Relaxed structures: InB7N8

Hydrostatic pressure was applied to InB7N8. The atoms and the lattice relaxed at each pressure.

InB7N8 (Cmm2), unstable to distortion according to a learned potential, relaxed in rev-vdW-DF2 (Quantum ESPRESSO):
{"group": "Cmm2", "cell": {"a": 5.334, "b": 12.866, "c": 4.588}, "sites": [["B", "2b", 0, 0.5, 0.3233], ["B", "4c", 0.25, 0.25, 0.1631], ["B", "4d", 0.2339, 0.5, 0.8352], ["B", "4e", 0, 0.2497, 0.6657], ["In", "2a", 0, 0, 0.3473], ["N", "2a", 0, 0, 0.7597], ["N", "2b", 0, 0.5, 0.6461], ["N", "4c", 0.25, 0.25, 0.831], ["N", "4d", 0.2009, 0.5, 0.136], ["N", "4e", 0, 0.2477, 0.3309]]}

InB7N8 (Cmm2), at 2 GPa, relaxed in rev-vdW-DF2 (Quantum ESPRESSO):
{"group": "Cmm2", "cell": {"a": 5.326, "b": 12.296, "c": 4.58}, "sites": [["B", "2b", 0, 0.5, 0.3234], ["B", "4c", 0.25, 0.25, 0.1625], ["B", "4d", 0.2339, 0.5, 0.8354], ["B", "4e", 0, 0.2497, 0.6658], ["In", "2a", 0, 0, 0.3476], ["N", "2a", 0, 0, 0.7604], ["N", "2b", 0, 0.5, 0.6462], ["N", "4c", 0.25, 0.25, 0.8307], ["N", "4d", 0.2008, 0.5, 0.1361], ["N", "4e", 0, 0.247, 0.3307]]}

InB7N8 (Cmm2), at 4 GPa, relaxed in rev-vdW-DF2 (Quantum ESPRESSO):
{"group": "Cmm2", "cell": {"a": 5.318, "b": 11.915, "c": 4.572}, "sites": [["B", "2b", 0, 0.5, 0.3236], ["B", "4c", 0.25, 0.25, 0.1621], ["B", "4d", 0.234, 0.5, 0.8355], ["B", "4e", 0, 0.2497, 0.6659], ["In", "2a", 0, 0, 0.3479], ["N", "2a", 0, 0, 0.761], ["N", "2b", 0, 0.5, 0.6462], ["N", "4c", 0.25, 0.25, 0.8305], ["N", "4d", 0.2007, 0.5, 0.1362], ["N", "4e", 0, 0.2465, 0.3305]]}

InB7N8 (Cmm2), at 8 GPa, relaxed in rev-vdW-DF2 (Quantum ESPRESSO):
{"group": "Cmm2", "cell": {"a": 5.304, "b": 11.39, "c": 4.559}, "sites": [["B", "2b", 0, 0.5, 0.3243], ["B", "4c", 0.25, 0.25, 0.1611], ["B", "4d", 0.234, 0.5, 0.836], ["B", "4e", 0, 0.2497, 0.6655], ["In", "2a", 0, 0, 0.3488], ["N", "2a", 0, 0, 0.7624], ["N", "2b", 0, 0.5, 0.6466], ["N", "4c", 0.25, 0.25, 0.8296], ["N", "4d", 0.2006, 0.5, 0.1368], ["N", "4e", 0, 0.2458, 0.3298]]}
